Relaxed structures: C20H10N2

Hydrostatic pressure was applied to C20H10N2. The atoms and the lattice relaxed at each pressure.

C20H10N2 (P-1), relaxed in rVV10 (our DFT code):
{"group": "P-1", "cell": {"a": 3.785, "b": 12.583, "c": 13.417, "alpha": 94.71, "beta": 92.28, "gamma": 91.55}, "sites": [["C", "2i", 0.0037, 0.1885, 0.1219], ["C", "2i", 0.0503, 0.143, 0.2143], ["C", "2i", 0.0836, 0.7151, 0.0601], ["C", "2i", 0.0933, 0.3411, 0.0196], ["C", "2i", 0.097, 0.9608, 0.7764], ["C", "2i", 0.1419, 0.2956, 0.1131], ["C", "2i", 0.1755, 0.6778, 0.3621], ["C", "2i", 0.1768, 0.8673, 0.9631], ["C", "2i", 0.2206, 0.8203, 0.0514], ["C", "2i", 0.2301, 0.6292, 0.4491], ["C", "2i", 0.2311, 0.1983, 0.2993], ["C", "2i", 0.2825, 0.1518, 0.3904], ["C", "2i", 0.3034, 0.7845, 0.3547], ["C", "2i", 0.3206, 0.3512, 0.197], ["C", "2i", 0.3668, 0.3061, 0.2908], ["C", "2i", 0.4094, 0.6845, 0.5347], ["C", "2i", 0.4591, 0.6381, 0.6252], ["C", "2i", 0.4608, 0.2068, 0.4731], ["C", "2i", 0.4702, 0.4547, 0.1873], ["C", "2i", 0.4818, 0.8402, 0.4344], ["H", "2i", 0.0322, 0.6354, 0.2982], ["H", "2i", 0.1195, 0.6785, 0.1303], ["H", "2i", 0.1363, 0.5472, 0.4544], ["H", "2i", 0.1825, 0.0705, 0.3965], ["H", "2i", 0.2006, 0.4211, 0.0119], ["H", "2i", 0.2601, 0.8219, 0.2852], ["H", "2i", 0.2794, 0.9481, 0.9563], ["H", "2i", 0.3595, 0.5568, 0.6311], ["H", "2i", 0.3634, 0.863, 0.1153], ["H", "2i", 0.413, 0.0792, 0.5725], ["N", "2i", 0.2256, 0.0449, 0.7688], ["N", "2i", 0.3973, 0.4615, 0.82]]}

C20H10N2 (P-1), relaxed in HSE06+D3 (VASP):
{"group": "P-1", "cell": {"a": 3.879, "b": 12.557, "c": 13.582, "alpha": 94.33, "beta": 93.51, "gamma": 92.18}, "sites": [["C", "2i", 0.0063, 0.1879, 0.1239], ["C", "2i", 0.0523, 0.1431, 0.2147], ["C", "2i", 0.081, 0.7164, 0.0555], ["C", "2i", 0.0936, 0.9607, 0.7764], ["C", "2i", 0.0947, 0.3396, 0.0226], ["C", "2i", 0.1434, 0.2944, 0.1149], ["C", "2i", 0.1734, 0.8679, 0.9599], ["C", "2i", 0.1883, 0.6764, 0.3675], ["C", "2i", 0.2173, 0.8214, 0.0467], ["C", "2i", 0.2297, 0.1983, 0.2986], ["C", "2i", 0.2415, 0.6286, 0.4532], ["C", "2i", 0.2792, 0.1524, 0.3887], ["C", "2i", 0.3147, 0.783, 0.3599], ["C", "2i", 0.3193, 0.3496, 0.1976], ["C", "2i", 0.3641, 0.3053, 0.2901], ["C", "2i", 0.4175, 0.6845, 0.5378], ["C", "2i", 0.4538, 0.2076, 0.4701], ["C", "2i", 0.4645, 0.6387, 0.6271], ["C", "2i", 0.4677, 0.4531, 0.1878], ["C", "2i", 0.4898, 0.8388, 0.4381], ["H", "2i", 0.0479, 0.6338, 0.3043], ["H", "2i", 0.1178, 0.6802, 0.1249], ["H", "2i", 0.1495, 0.547, 0.4587], ["H", "2i", 0.1796, 0.0715, 0.3948], ["H", "2i", 0.2007, 0.4194, 0.015], ["H", "2i", 0.272, 0.8198, 0.291], ["H", "2i", 0.2751, 0.9483, 0.953], ["H", "2i", 0.3592, 0.8639, 0.1097], ["H", "2i", 0.3655, 0.5577, 0.6331], ["H", "2i", 0.4071, 0.0809, 0.5687], ["N", "2i", 0.2188, 0.0446, 0.7692], ["N", "2i", 0.4027, 0.4635, 0.8193]]}

C20H10N2 (P-1), relaxed in LDA (SIESTA):
{"group": "P-1", "cell": {"a": 3.572, "b": 12.554, "c": 12.989, "alpha": 84.5, "beta": 89.51, "gamma": 89.66}, "sites": [["C", "2i", 0.0054, 0.8122, 0.1196], ["C", "2i", 0.0454, 0.144, 0.7844], ["C", "2i", 0.0793, 0.3395, 0.9869], ["C", "2i", 0.1068, 0.959, 0.2267], ["C", "2i", 0.111, 0.7172, 0.9323], ["C", "2i", 0.1336, 0.2944, 0.8909], ["C", "2i", 0.1345, 0.6746, 0.6469], ["C", "2i", 0.1938, 0.8692, 0.0339], ["C", "2i", 0.2008, 0.6262, 0.5569], ["C", "2i", 0.2335, 0.1999, 0.698], ["C", "2i", 0.2475, 0.8227, 0.9423], ["C", "2i", 0.2637, 0.7812, 0.6556], ["C", "2i", 0.2882, 0.1541, 0.6039], ["C", "2i", 0.3199, 0.3505, 0.8054], ["C", "2i", 0.3706, 0.307, 0.7082], ["C", "2i", 0.3915, 0.682, 0.4705], ["C", "2i", 0.4468, 0.636, 0.3769], ["C", "2i", 0.4575, 0.8368, 0.5749], ["C", "2i", 0.472, 0.4536, 0.8169], ["C", "2i", 0.4777, 0.2097, 0.5202], ["H", "2i", 0.0264, 0.3687, 0.2876], ["H", "2i", 0.1032, 0.5427, 0.55], ["H", "2i", 0.1598, 0.6789, 0.859], ["H", "2i", 0.1833, 0.0712, 0.5967], ["H", "2i", 0.1929, 0.4207, 0.9969], ["H", "2i", 0.2073, 0.8207, 0.7278], ["H", "2i", 0.2978, 0.9517, 0.0431], ["H", "2i", 0.3442, 0.5531, 0.3688], ["H", "2i", 0.4051, 0.8666, 0.8763], ["H", "2i", 0.4299, 0.0817, 0.4155], ["N", "2i", 0.2453, 0.0435, 0.2346], ["N", "2i", 0.3891, 0.4618, 0.1755]]}

C20H10N2 (P-1), at 2 GPa, relaxed in r2SCAN+D3(BJ) (our DFT code):
{"group": "P-1", "cell": {"a": 3.593, "b": 12.214, "c": 13.081, "alpha": 95.33, "beta": 90.34, "gamma": 90.51}, "sites": [["C", "2i", 0.003, 0.1851, 0.1217], ["C", "2i", 0.053, 0.1399, 0.2155], ["C", "2i", 0.0877, 0.34, 0.017], ["C", "2i", 0.0895, 0.7188, 0.0628], ["C", "2i", 0.0967, 0.9654, 0.7736], ["C", "2i", 0.139, 0.2945, 0.1117], ["C", "2i", 0.1678, 0.6732, 0.3588], ["C", "2i", 0.1805, 0.8732, 0.963], ["C", "2i", 0.224, 0.6244, 0.447], ["C", "2i", 0.2265, 0.8262, 0.0526], ["C", "2i", 0.2349, 0.1972, 0.3007], ["C", "2i", 0.2877, 0.1503, 0.3929], ["C", "2i", 0.2963, 0.782, 0.3504], ["C", "2i", 0.3192, 0.352, 0.196], ["C", "2i", 0.3693, 0.3072, 0.2911], ["C", "2i", 0.4038, 0.6817, 0.5331], ["C", "2i", 0.4539, 0.635, 0.6248], ["C", "2i", 0.4673, 0.2074, 0.4757], ["C", "2i", 0.4703, 0.4572, 0.1845], ["C", "2i", 0.4748, 0.8398, 0.4305], ["H", "2i", 0.0213, 0.6297, 0.2948], ["H", "2i", 0.1275, 0.6825, 0.1342], ["H", "2i", 0.1311, 0.5409, 0.4528], ["H", "2i", 0.1866, 0.0674, 0.3996], ["H", "2i", 0.1948, 0.4217, 0.0084], ["H", "2i", 0.2526, 0.8193, 0.2798], ["H", "2i", 0.2833, 0.9553, 0.9545], ["H", "2i", 0.3533, 0.5522, 0.6318], ["H", "2i", 0.3732, 0.87, 0.1164], ["H", "2i", 0.4176, 0.0783, 0.577], ["N", "2i", 0.2302, 0.0505, 0.7649], ["N", "2i", 0.3938, 0.458, 0.8244]]}

C20H10N2 (P-1), at 2 GPa, relaxed in rVV10 (our DFT code):
{"group": "P-1", "cell": {"a": 3.614, "b": 12.241, "c": 13.114, "alpha": 95.37, "beta": 90.55, "gamma": 90.54}, "sites": [["C", "2i", 0.0022, 0.1852, 0.121], ["C", "2i", 0.0525, 0.1397, 0.2149], ["C", "2i", 0.0849, 0.3412, 0.0164], ["C", "2i", 0.0942, 0.7177, 0.0639], ["C", "2i", 0.0974, 0.966, 0.7744], ["C", "2i", 0.1373, 0.2952, 0.1113], ["C", "2i", 0.1609, 0.6735, 0.3573], ["C", "2i", 0.1822, 0.873, 0.9642], ["C", "2i", 0.2186, 0.6242, 0.4456], ["C", "2i", 0.2302, 0.8256, 0.0541], ["C", "2i", 0.2361, 0.197, 0.3006], ["C", "2i", 0.2883, 0.7828, 0.3492], ["C", "2i", 0.2906, 0.1497, 0.393], ["C", "2i", 0.319, 0.3528, 0.196], ["C", "2i", 0.3698, 0.3075, 0.2914], ["C", "2i", 0.4, 0.6816, 0.5321], ["C", "2i", 0.4523, 0.6345, 0.6241], ["C", "2i", 0.468, 0.8408, 0.4297], ["C", "2i", 0.4705, 0.4584, 0.1848], ["C", "2i", 0.4721, 0.2068, 0.4763], ["H", "2i", 0.0137, 0.63, 0.2928], ["H", "2i", 0.1265, 0.5401, 0.4511], ["H", "2i", 0.134, 0.6809, 0.1353], ["H", "2i", 0.1906, 0.0663, 0.3996], ["H", "2i", 0.1913, 0.4233, 0.0079], ["H", "2i", 0.2429, 0.8205, 0.2785], ["H", "2i", 0.2839, 0.9558, 0.9563], ["H", "2i", 0.353, 0.5511, 0.6308], ["H", "2i", 0.3777, 0.8694, 0.1182], ["H", "2i", 0.4254, 0.0768, 0.5776], ["N", "2i", 0.2321, 0.0515, 0.7657], ["N", "2i", 0.3924, 0.4563, 0.8239]]}

C20H10N2 (P-1), at 2 GPa, relaxed in HSE06+D3 (VASP):
{"group": "P-1", "cell": {"a": 3.687, "b": 12.014, "c": 13.285, "alpha": 95.31, "beta": 91.64, "gamma": 90.62}, "sites": [["C", "2i", 0.0037, 0.1855, 0.1226], ["C", "2i", 0.0503, 0.1393, 0.2146], ["C", "2i", 0.0819, 0.7159, 0.059], ["C", "2i", 0.0963, 0.3424, 0.0201], ["C", "2i", 0.1, 0.9678, 0.7761], ["C", "2i", 0.1435, 0.2958, 0.1137], ["C", "2i", 0.174, 0.6756, 0.3627], ["C", "2i", 0.1809, 0.8724, 0.9618], ["C", "2i", 0.2246, 0.8242, 0.0497], ["C", "2i", 0.2278, 0.6256, 0.4493], ["C", "2i", 0.2305, 0.1963, 0.2997], ["C", "2i", 0.2792, 0.1482, 0.3907], ["C", "2i", 0.3072, 0.7854, 0.355], ["C", "2i", 0.322, 0.3529, 0.1975], ["C", "2i", 0.3679, 0.3071, 0.2911], ["C", "2i", 0.4092, 0.683, 0.5349], ["C", "2i", 0.4561, 0.6351, 0.6251], ["C", "2i", 0.4584, 0.2052, 0.473], ["C", "2i", 0.4753, 0.4597, 0.1874], ["C", "2i", 0.4873, 0.8429, 0.4342], ["H", "2i", 0.0267, 0.6323, 0.2991], ["H", "2i", 0.1157, 0.6792, 0.1297], ["H", "2i", 0.1326, 0.5411, 0.4545], ["H", "2i", 0.1751, 0.0645, 0.3968], ["H", "2i", 0.2074, 0.4247, 0.012], ["H", "2i", 0.2668, 0.8231, 0.285], ["H", "2i", 0.2871, 0.9554, 0.9542], ["H", "2i", 0.3531, 0.5514, 0.6313], ["H", "2i", 0.3725, 0.8676, 0.1132], ["H", "2i", 0.4017, 0.0745, 0.573], ["N", "2i", 0.2306, 0.0545, 0.769], ["N", "2i", 0.3891, 0.4544, 0.8203]]}

C20H10N2 (P-1), at 2 GPa, relaxed in LDA (SIESTA):
{"group": "P-1", "cell": {"a": 3.448, "b": 12.189, "c": 12.84, "alpha": 95.83, "beta": 90.7, "gamma": 91.38}, "sites": [["C", "2i", 0.0032, 0.1851, 0.1191], ["C", "2i", 0.0489, 0.8592, 0.7841], ["C", "2i", 0.0781, 0.6594, 0.9884], ["C", "2i", 0.1066, 0.0358, 0.2278], ["C", "2i", 0.1097, 0.2814, 0.9303], ["C", "2i", 0.1327, 0.7053, 0.8917], ["C", "2i", 0.1333, 0.3281, 0.6494], ["C", "2i", 0.1924, 0.1259, 0.0334], ["C", "2i", 0.199, 0.3776, 0.5587], ["C", "2i", 0.2366, 0.8016, 0.6974], ["C", "2i", 0.246, 0.1733, 0.941], ["C", "2i", 0.2625, 0.2189, 0.6584], ["C", "2i", 0.2927, 0.8488, 0.6028], ["C", "2i", 0.3185, 0.6474, 0.8057], ["C", "2i", 0.3713, 0.6915, 0.7078], ["C", "2i", 0.389, 0.3202, 0.4717], ["C", "2i", 0.4448, 0.3673, 0.3774], ["C", "2i", 0.4533, 0.1612, 0.5768], ["C", "2i", 0.4728, 0.5421, 0.818], ["C", "2i", 0.4829, 0.7913, 0.5189], ["H", "2i", 0.0297, 0.6279, 0.2846], ["H", "2i", 0.1024, 0.4634, 0.5519], ["H", "2i", 0.1591, 0.3201, 0.8563], ["H", "2i", 0.1887, 0.9339, 0.5954], ["H", "2i", 0.1902, 0.5758, 0.9987], ["H", "2i", 0.2078, 0.1789, 0.7314], ["H", "2i", 0.2969, 0.0415, 0.0436], ["H", "2i", 0.3431, 0.4524, 0.3688], ["H", "2i", 0.4067, 0.1287, 0.8748], ["H", "2i", 0.4339, 0.9225, 0.4135], ["N", "2i", 0.2524, 0.9499, 0.2357], ["N", "2i", 0.3832, 0.5441, 0.174]]}

C20H10N2 (P-1), at 4 GPa, relaxed in r2SCAN+D3(BJ) (our DFT code):
{"group": "P-1", "cell": {"a": 3.497, "b": 11.963, "c": 12.942, "alpha": 95.72, "beta": 90.43, "gamma": 90.2}, "sites": [["C", "2i", 0.0008, 0.8167, 0.8786], ["C", "2i", 0.0535, 0.8621, 0.7842], ["C", "2i", 0.0839, 0.6597, 0.9846], ["C", "2i", 0.0936, 0.2794, 0.9352], ["C", "2i", 0.0981, 0.0312, 0.2273], ["C", "2i", 0.136, 0.7055, 0.8891], ["C", "2i", 0.1596, 0.3292, 0.6436], ["C", "2i", 0.1861, 0.1234, 0.0368], ["C", "2i", 0.2156, 0.3786, 0.5547], ["C", "2i", 0.2329, 0.1705, 0.9463], ["C", "2i", 0.2374, 0.8036, 0.6987], ["C", "2i", 0.2908, 0.2189, 0.6525], ["C", "2i", 0.2911, 0.8513, 0.6059], ["C", "2i", 0.3185, 0.6466, 0.8044], ["C", "2i", 0.3714, 0.6918, 0.7086], ["C", "2i", 0.3974, 0.3201, 0.4681], ["C", "2i", 0.4481, 0.3674, 0.3756], ["C", "2i", 0.4696, 0.1597, 0.5718], ["C", "2i", 0.4716, 0.5399, 0.8166], ["C", "2i", 0.4734, 0.7929, 0.5228], ["H", "2i", 0.0106, 0.3734, 0.7079], ["H", "2i", 0.1223, 0.4635, 0.5489], ["H", "2i", 0.1311, 0.3155, 0.8629], ["H", "2i", 0.1889, 0.9356, 0.599], ["H", "2i", 0.1916, 0.5767, 0.9937], ["H", "2i", 0.2488, 0.1817, 0.7239], ["H", "2i", 0.2901, 0.0401, 0.0462], ["H", "2i", 0.3463, 0.4515, 0.3681], ["H", "2i", 0.3829, 0.126, 0.8824], ["H", "2i", 0.4199, 0.9235, 0.4205], ["N", "2i", 0.2351, 0.9449, 0.2362], ["N", "2i", 0.389, 0.546, 0.1737]]}

C20H10N2 (P-1), at 4 GPa, relaxed in rVV10 (VASP):
{"group": "P-1", "cell": {"a": 3.516, "b": 11.947, "c": 12.986, "alpha": 95.85, "beta": 90.33, "gamma": 90.36}, "sites": [["C", "2i", 0.0002, 0.8167, 0.8791], ["C", "2i", 0.0533, 0.8626, 0.7845], ["C", "2i", 0.0823, 0.6583, 0.9848], ["C", "2i", 0.0961, 0.2807, 0.9346], ["C", "2i", 0.0984, 0.0302, 0.2268], ["C", "2i", 0.1349, 0.7046, 0.8892], ["C", "2i", 0.1543, 0.3288, 0.6449], ["C", "2i", 0.1872, 0.1233, 0.0359], ["C", "2i", 0.2109, 0.3787, 0.5559], ["C", "2i", 0.2351, 0.171, 0.9453], ["C", "2i", 0.2383, 0.8039, 0.6986], ["C", "2i", 0.2852, 0.2178, 0.6535], ["C", "2i", 0.2932, 0.8522, 0.6058], ["C", "2i", 0.318, 0.6454, 0.8041], ["C", "2i", 0.3716, 0.6912, 0.7082], ["C", "2i", 0.3943, 0.3202, 0.469], ["C", "2i", 0.4466, 0.3681, 0.3764], ["C", "2i", 0.465, 0.1583, 0.5723], ["C", "2i", 0.471, 0.5383, 0.8163], ["C", "2i", 0.4774, 0.7937, 0.5223], ["H", "2i", 0.0041, 0.3729, 0.7095], ["H", "2i", 0.1173, 0.4642, 0.5504], ["H", "2i", 0.1343, 0.317, 0.8622], ["H", "2i", 0.19, 0.5747, 0.9938], ["H", "2i", 0.1912, 0.9371, 0.599], ["H", "2i", 0.243, 0.1803, 0.725], ["H", "2i", 0.2908, 0.0393, 0.0448], ["H", "2i", 0.3456, 0.4529, 0.3692], ["H", "2i", 0.3861, 0.1265, 0.8811], ["H", "2i", 0.4246, 0.9254, 0.4201], ["N", "2i", 0.237, 0.9431, 0.2355], ["N", "2i", 0.3883, 0.5484, 0.1741]]}

C20H10N2 (P-1), at 4 GPa, relaxed in LDA (SIESTA):
{"group": "P-1", "cell": {"a": 3.366, "b": 11.94, "c": 12.768, "alpha": 96.04, "beta": 91.37, "gamma": 91.97}, "sites": [["C", "2i", 0.0035, 0.1832, 0.1192], ["C", "2i", 0.0505, 0.8614, 0.7837], ["C", "2i", 0.0771, 0.6592, 0.9891], ["C", "2i", 0.1066, 0.0321, 0.2288], ["C", "2i", 0.1079, 0.2794, 0.9293], ["C", "2i", 0.1306, 0.7052, 0.8919], ["C", "2i", 0.1337, 0.331, 0.6506], ["C", "2i", 0.1946, 0.1222, 0.0339], ["C", "2i", 0.1963, 0.3808, 0.5593], ["C", "2i", 0.2393, 0.8025, 0.6971], ["C", "2i", 0.2463, 0.1696, 0.9408], ["C", "2i", 0.2655, 0.2201, 0.6599], ["C", "2i", 0.296, 0.8506, 0.6024], ["C", "2i", 0.3172, 0.6458, 0.8059], ["C", "2i", 0.3723, 0.6904, 0.7078], ["C", "2i", 0.3859, 0.3221, 0.4719], ["C", "2i", 0.441, 0.3698, 0.3772], ["C", "2i", 0.4527, 0.1606, 0.5778], ["C", "2i", 0.4736, 0.5392, 0.8191], ["C", "2i", 0.4868, 0.7915, 0.5185], ["H", "2i", 0.0297, 0.6243, 0.2831], ["H", "2i", 0.1003, 0.4682, 0.5527], ["H", "2i", 0.1529, 0.3177, 0.8544], ["H", "2i", 0.1893, 0.574, 0.9999], ["H", "2i", 0.1922, 0.9374, 0.5949], ["H", "2i", 0.2174, 0.1803, 0.7339], ["H", "2i", 0.3003, 0.0365, 0.0451], ["H", "2i", 0.3386, 0.4563, 0.3681], ["H", "2i", 0.409, 0.1244, 0.8745], ["H", "2i", 0.4317, 0.9244, 0.4126], ["N", "2i", 0.257, 0.9451, 0.2369], ["N", "2i", 0.378, 0.548, 0.1721]]}

C20H10N2 (P-1), at 6 GPa, relaxed in LDA (SIESTA):
{"group": "P-1", "cell": {"a": 3.304, "b": 11.782, "c": 12.687, "alpha": 96.18, "beta": 91.92, "gamma": 92.41}, "sites": [["C", "2i", 0.0043, 0.182, 0.1195], ["C", "2i", 0.0523, 0.8628, 0.7831], ["C", "2i", 0.0739, 0.6588, 0.9896], ["C", "2i", 0.1052, 0.0298, 0.2298], ["C", "2i", 0.1088, 0.2782, 0.9286], ["C", "2i", 0.1274, 0.705, 0.8919], ["C", "2i", 0.1296, 0.3326, 0.6519], ["C", "2i", 0.1907, 0.3827, 0.5601], ["C", "2i", 0.1974, 0.1199, 0.0344], ["C", "2i", 0.2423, 0.803, 0.6966], ["C", "2i", 0.2484, 0.1673, 0.9407], ["C", "2i", 0.2636, 0.2208, 0.6617], ["C", "2i", 0.2999, 0.8517, 0.6017], ["C", "2i", 0.315, 0.6446, 0.8058], ["C", "2i", 0.3729, 0.6894, 0.7074], ["C", "2i", 0.382, 0.3235, 0.4725], ["C", "2i", 0.4376, 0.3716, 0.3775], ["C", "2i", 0.4489, 0.1602, 0.579], ["C", "2i", 0.4724, 0.5371, 0.8198], ["C", "2i", 0.4924, "19/24", 0.5178], ["H", "2i", 0.0358, 0.6225, 0.2816], ["H", "2i", 0.0939, 0.471, 0.5535], ["H", "2i", 0.1513, 0.3162, 0.8529], ["H", "2i", 0.1858, 0.5726, 0.0006], ["H", "2i", 0.196, 0.9395, 0.594], ["H", "2i", 0.2195, 0.1813, 0.7364], ["H", "2i", 0.3037, 0.0334, 0.0463], ["H", "2i", 0.3358, 0.4591, 0.3678], ["H", "2i", 0.4131, 0.1218, 0.8744], ["H", "2i", 0.4331, 0.9256, 0.4113], ["N", "2i", 0.2607, 0.9422, 0.2375], ["N", "2i", 0.3755, 0.5507, 0.1708]]}
